Relaxed structures: La2Ni2Ga

Films of La2Ni2Ga with (010) faces were cut to different thicknesses. Each has the bulk's composition, and bare surfaces. Indices refer to the conventional cell of the ordered crystal (C2/c). The in-plane lattice was held at the bulk's, and all atoms relaxed.

The (010) surface of La2Ni2Ga (C2/c), 5.5 Å film, relaxed in r2SCAN:
20
Lattice="8.0064 -0.01 0 -2.4622 9.1895 0 0 0 17.4357" pbc="T T F"
La 2.032 2.781 6.529
La -0.491 6.403 6.529
Ga 2.002 -0.002 7.368
Ni -0.095 0.97 7.377
Ni 1.636 8.215 7.377
La 6.012 2.941 7.598
La 3.536 6.233 7.598
Ni 3.826 1.164 8.46
Ni 5.722 8.011 8.46
Ga 6.005 -0.007 8.658
Ga 0.771 4.592 8.778
Ni 2.95 3.421 8.976
Ni -1.409 5.763 8.976
La 0.763 1.643 9.838
La 0.778 7.541 9.838
Ni 6.87 3.615 10.059
Ga 4.774 4.587 10.068
Ni 2.677 5.559 10.059
La 4.743 1.804 10.906
La 4.804 7.371 10.906

The (010) surface of La2Ni2Ga (C2/c), 5.5 Å film, relaxed in PBEsol:
20
Lattice="7.888 0.0009 0 -2.4134 9.0907 0 0 0 17.4357" pbc="T T F"
La 1.998 2.814 6.569
La -0.467 6.277 6.569
Ga 1.972 0 7.228
Ni -0.087 1.024 7.341
Ni 1.618 8.067 7.341
La 5.891 2.97 7.652
La 3.528 6.122 7.652
Ni 3.759 1.159 8.394
Ni 5.66 7.934 8.394
Ga 5.916 0.001 8.582
Ga 0.765 4.546 8.854
Ni 2.923 3.388 9.042
Ni -1.392 5.703 9.042
La 0.791 1.577 9.784
La 0.74 7.515 9.784
Ni 6.768 3.522 10.094
Ni 2.65 5.57 10.094
Ga 4.709 4.546 10.208
La 4.684 1.732 10.866
La 4.735 7.36 10.866

The (010) surface of La2Ni2Ga (C2/c), 8.2 Å film, relaxed in r2SCAN:
30
Lattice="8.0064 -0.01 0 -2.4622 9.1895 0 0 0 20.1799" pbc="T T F"
La 2.117 2.985 6.57
La -0.576 6.2 6.57
Ga 2.002 -0.002 6.763
Ni -0.048 1.071 7.027
Ni 1.589 8.113 7.027
Ga 6.005 -0.007 7.926
Ni 3.729 1.275 8.017
La 5.931 3.217 7.962
La 3.616 5.958 7.962
Ni 5.819 7.899 8.017
Ni 3.024 3.471 9.289
Ga 0.771 4.592 9.312
Ni -1.483 5.713 9.289
La 0.782 1.461 9.42
La 0.759 7.724 9.42
La 4.785 1.456 10.76
La 4.762 7.719 10.76
Ni 7.027 3.466 10.891
Ga 4.774 4.587 10.868
Ni 2.521 5.708 10.891
Ni -0.275 1.28 12.163
La 1.928 3.222 12.218
La -0.387 5.963 12.218
Ni 1.816 7.904 12.163
Ga 2.002 -0.002 12.254
Ni 3.955 1.066 13.153
Ni 5.592 8.108 13.153
Ga 6.005 -0.007 13.417
La 6.12 2.98 13.61
La 3.427 6.195 13.61

The (010) surface of La2Ni2Ga (C2/c), 8.2 Å film, relaxed in PBEsol:
30
Lattice="7.888 0.0009 0 -2.4134 9.0907 0 0 0 20.1799" pbc="T T F"
La 2.057 2.988 6.625
La -0.526 6.103 6.625
Ga 1.972 0 6.752
Ni -0.05 1.118 7.04
Ni 1.58 7.973 7.04
Ga 5.916 0.001 7.936
Ni 3.683 1.245 8.029
La 5.862 3.208 8.035
La 3.557 5.884 8.035
Ni 5.735 7.847 8.029
Ni 3 3.386 9.289
Ga 0.765 4.546 9.299
Ni -1.47 5.705 9.289
La 0.799 1.417 9.435
La 0.731 7.674 9.435
La 4.743 1.418 10.745
La 4.675 7.675 10.745
Ni 6.944 3.387 10.89
Ga 4.709 4.546 10.881
Ni 2.474 5.705 10.89
La 1.918 3.208 12.145
La -0.387 5.884 12.145
Ga 1.972 0 12.244
Ni -0.261 1.245 12.151
Ni 1.791 7.846 12.151
Ni 3.894 1.119 13.14
Ni 5.524 7.974 13.14
Ga 5.916 0.001 13.428
La 6.001 2.989 13.555
La 3.418 6.103 13.555
